Relaxed structures: V3Au

In V3Au, one Au atom in 8 was replaced by Pd or In. All runs used one cell of 32 atoms, in which the atoms and the lattice relaxed.

V3Au (Pm-3n), relaxed in r2SCAN+D3(BJ)-ATM:
{"group": "Pm-3n", "cell": {"a": 4.827}, "sites": [["Au", "2a", 0, 0, 0], ["V", "6c", 0, 0.5, 0.25]]}

Pd substituting for Au in V3Au (Pm-3n), 1 in 8, spin-polarized, relaxed in r2SCAN:
{"group": "Im-3", "cell": {"a": 9.68}, "sites": [["Au", "6b", 0, 0, 0.5], ["Au", "8c", 0.25, 0.25, 0.25], ["Pd", "2a", 0, 0, 0], ["V", "24g", 0, 0.2479, 0.1238], ["V", "24g", 0, 0.25, 0.3747]]}

Pd substituting for Au in V3Au (Pm-3n), 1 in 8, spin-polarized, relaxed in PBEsol:
{"group": "Im-3", "cell": {"a": 9.603}, "sites": [["Au", "6b", 0, 0, 0.5], ["Au", "8c", 0.25, 0.25, 0.25], ["Pd", "2a", 0, 0, 0], ["V", "24g", 0, 0.2481, 0.1232], ["V", "24g", 0, 0.2497, 0.3745]]}

Pd substituting for Au in V3Au (Pm-3n), 1 in 8, spin-polarized, relaxed in r2SCAN+D3(BJ)-ATM:
{"group": "Im-3", "cell": {"a": 9.653}, "sites": [["Au", "6b", 0, 0, 0.5], ["Au", "8c", 0.25, 0.25, 0.25], ["Pd", "2a", 0, 0, 0], ["V", "24g", 0, 0.2479, 0.1238], ["V", "24g", 0, 0.2499, 0.3747]]}

In substituting for Au in V3Au (Pm-3n), 1 in 8, relaxed in r2SCAN:
{"group": "Im-3", "cell": {"a": 9.702}, "sites": [["Au", "6b", 0, 0, 0.5], ["Au", "8c", 0.25, 0.25, 0.25], ["In", "2a", 0, 0, 0], ["V", "24g", 0, 0.2502, 0.1297], ["V", "24g", 0, 0.2518, 0.3769]]}

In substituting for Au in V3Au (Pm-3n), 1 in 8, relaxed in PBEsol:
{"group": "Im-3", "cell": {"a": 9.638}, "sites": [["Au", "6b", 0, 0, 0.5], ["Au", "8c", 0.25, 0.25, 0.25], ["In", "2a", 0, 0, 0], ["V", "24g", 0, 0.2508, 0.1299], ["V", "24g", 0, 0.2514, 0.3763]]}

In substituting for Au in V3Au (Pm-3n), 1 in 8, relaxed in r2SCAN+D3(BJ)-ATM:
{"group": "Im-3", "cell": {"a": 9.675}, "sites": [["Au", "6b", 0, 0, 0.5], ["Au", "8c", 0.25, 0.25, 0.25], ["In", "2a", 0, 0, 0], ["V", "24g", 0, 0.2502, 0.1295], ["V", "24g", 0, 0.2517, 0.3768]]}

In substituting for Au in V3Au (Pm-3n), 1 in 8, relaxed in HSE06:
{"group": "Im-3", "cell": {"a": 9.667}, "sites": [["Au", "6b", 0, 0, 0.5], ["Au", "8c", 0.25, 0.25, 0.25], ["In", "2a", 0, 0, 0], ["V", "24g", 0, 0.248, 0.13], ["V", "24g", 0, 0.2522, 0.3773]]}
